Relaxed structures: SrTiO3

In SrTiO3, every Sr atom was replaced by Mg, Ca, Ba or Pb. Each began in the structure of SrTiO3, and the atoms and the lattice relaxed within its symmetry.

SrTiO3 (I4/mcm), relaxed in LDA (VASP):
{"group": "I4/mcm", "cell": {"a": 5.444, "c": 7.755}, "sites": [["O", "4a", 0, 0, 0.25], ["O", "8h", 0.2239, 0.2761, 0], ["Sr", "4b", 0, 0.5, 0.25], ["Ti", "4c", 0, 0, 0]]}

CaTiO3 (I4/mcm), unstable to distortion according to a learned potential, relaxed in LDA (VASP):
{"group": "I4/mcm", "cell": {"a": 5.287, "c": 7.707}, "sites": [["Ca", "4b", 0, 0.5, 0.25], ["O", "4a", 0, 0, 0.25], ["O", "8h", 0.1873, 0.3127, 0], ["Ti", "4c", 0, 0, 0]]}

PbTiO3 (I4/mcm), unstable to distortion according to a learned potential, relaxed in LDA (VASP):
{"group": "I4/mcm", "cell": {"a": 5.489, "c": 7.804}, "sites": [["O", "4a", 0, 0, 0.25], ["O", "8h", 0.2287, 0.2713, 0], ["Pb", "4b", 0, 0.5, 0.25], ["Ti", "4c", 0, 0, 0]]}

CaTiO3 (I4/mcm), held on the lattice of SrTiO3, relaxed in LDA (VASP):
{"group": "I4/mcm", "cell": {"a": 5.444, "c": 7.755}, "sites": [["Ca", "4b", 0, 0.5, 0.25], ["O", "4a", 0, 0, 0.25], ["O", "8h", 0.1936, 0.3064, 0], ["Ti", "4c", 0, 0, 0]]}
